Relaxed structures from a DFT study of InAs (F-43m) with P on 6.25% of the As sites (1.1×10²¹ cm⁻³); periodic array of neutral dopants, at the undoped r2SCAN+rVV10 lattice

They can include metastable forms, forms that only their symmetry keeps from distorting, and reference structures, such as a clean host or a free molecule. Many lattices were held, and may come from another functional.

A doped cell at another concentration (31 As, 32 In and 1 P atoms), relaxed in r2SCAN on the undoped crystal's lattice:
64
Lattice="12.1647 0 0 0 12.1647 0 0 0 12.1647" pbc="T T T"
In 6.083 6.083 -0.001
In 9.124 9.124 0
As 1.522 1.522 1.519
As 7.609 1.523 1.518
As 4.562 4.562 1.52
As 10.647 4.563 1.519
As 1.523 7.608 1.519
As 7.603 7.604 1.52
As 4.563 10.646 1.52
As 10.646 10.647 1.52
In 3.042 0.002 3.042
In 9.132 0.003 3.048
In 0.003 3.043 3.041
In 6.081 3.041 3.043
In 3.04 6.08 3.044
In 9.125 6.084 3.041
In 0.004 9.133 3.047
In 6.083 9.124 3.042
As 4.554 1.524 4.57
As 10.659 1.522 4.573
As 1.524 4.553 4.571
As 7.605 4.562 4.561
As 4.562 7.603 4.562
As 10.647 7.606 4.561
As 7.605 10.647 4.561
As 1.521 10.66 4.575
In 0.041 0.041 6.12
In 6.081 0.001 6.081
In 3.014 3.012 6.113
In 9.127 3.043 6.081
In 0.001 6.083 6.081
In 6.081 6.08 6.083
In 3.043 9.126 6.081
In 9.134 9.136 6.082
P 1.528 1.528 7.599
As 7.604 1.521 7.602
As 4.555 4.554 7.602
As 10.659 4.551 7.603
As 1.522 7.604 7.603
As 7.609 7.606 7.6
As 4.552 10.657 7.605
As 10.66 10.661 7.601
In 3.007 0.038 9.085
In 9.127 0.001 9.124
In 0.042 3.007 9.085
In 6.082 3.041 9.123
In 3.043 6.082 9.123
In 9.131 6.076 9.121
In 0.001 9.126 9.123
In 6.08 9.129 9.12
As 4.552 1.518 10.631
As 10.661 1.524 10.629
As 1.521 4.553 10.633
As 7.605 4.562 10.642
As 4.563 7.606 10.642
As 10.646 7.603 10.642
As 7.605 10.646 10.643
As 1.523 10.659 10.629
In 0.001 0.001 12.162
In 6.08 0.003 12.16
In 3.044 3.042 12.161
In 9.134 3.042 12.154
In 0.003 6.08 12.16
In 3.042 9.133 12.156

A doped cell (In16As15P), relaxed in r2SCAN on the undoped crystal's lattice:
{"group": "I-43m", "cell": {"a": 12.165}, "sites": [["As", "6b", 0, 0, 0.5], ["As", "24g", 0.0003, 0.2492, 0.7508], ["In", "8c", 0.1222, 0.1222, 0.8778], ["In", "24g", 0.1253, 0.3746, 0.6254], ["P", "2a", 0, 0, 0]]}
